Orthorhombic K3TaSeTe3 from first principles

This crystal was modelled from K3TaSeTe3 (R3m) by rearranging the Se and Te atoms into a pattern of space group Cm.

We optimised the atoms and lattice with plane-wave HSE06 in VASP, keeping the symmetry. For comparison we relaxed it with r2SCAN (VASP) and the machine-learned potential SevenNet-0.

Computing times, on virtual CPUs of a shared Intel Xeon server
Method | k-points | One run
HSE06 (VASP) | 2×2×2 | 14 min on 16 CPUs
r2SCAN (VASP) | 3×3×3 | 5.9 min on 8 CPUs
MVS (VASP) | 3×3×3 | 9.8 min on 4 CPUs
PBE0 (VASP) | 2×2×2 | 8.1 min on 16 CPUs
SevenNet-0 | n/a | under 1 s on 1 CPU
One run is the wall time to compute the 16-atom cell from scratch, at fixed geometry with those k-points, plus any analysis of its bands, orbitals and charges, which differs between methods. Semilocal runs correct the energies, forces and stresses of HSE06 (VASP) for a coarse k-mesh, and a single run's time leaves them out.

Spin-orbit coupling is left out of the properties listed below, though the crystal holds Te. The HSE06 k-mesh is coarse, which can put its gap about 0.05 eV off.

The crystal is orthorhombic (Cmc21). Its primitive cell in POSCAR format:
K3TaSeTe3
1.0
-4.5514 3.2262 -6.4367
4.9981 7.051 0
4.5514 -3.2262 -6.4367
K Se Te Ta
6 2 6 2
Direct
0.843 0.7049 0.157
0.2924 0.2049 0.7076
0.8116 0.1263 0.6862
0.3238 0.6263 0.1784
0.3138 0.1263 0.1884
0.8216 0.6263 0.6762
0.0013 0.0485 0.9987
0.134 0.5485 0.866
0.4924 0.5136 0.5076
0.6429 0.0136 0.3571
0.6482 0.3691 0.0096
0.145 0.8691 0.5128
0.9904 0.3691 0.3518
0.4872 0.8691 0.855
0.825 0.201 0.175
0.3104 0.701 0.6896

Band gap (eV): HSE06 gives 2.16, r2SCAN gives 1.70
Formation energy (eV/atom): HSE06 gives −0.983, r2SCAN gives −1.056, SevenNet-0 gives −0.873
Volume per atom (Å³): HSE06 gives 38.79, r2SCAN gives 38.15, SevenNet-0 gives 38.24
Harmonic-mean electron mass (m_e): r2SCAN gives 0.958

In HSE06 the gap is direct in this ordered cell; the valence edge is mainly Te p; the conduction edge is mainly Ta d. PBE0 typically makes a semiconductor's gap 0.5 eV too wide. The hybrid PBE0 in the program VASP disagrees on the band gap, giving 2.80 eV.

At 0 K, SevenNet-0 finds a vibration that is very soft or unstable. In HSE06 another ordering, of space group Cm, lies 2 meV/atom lower.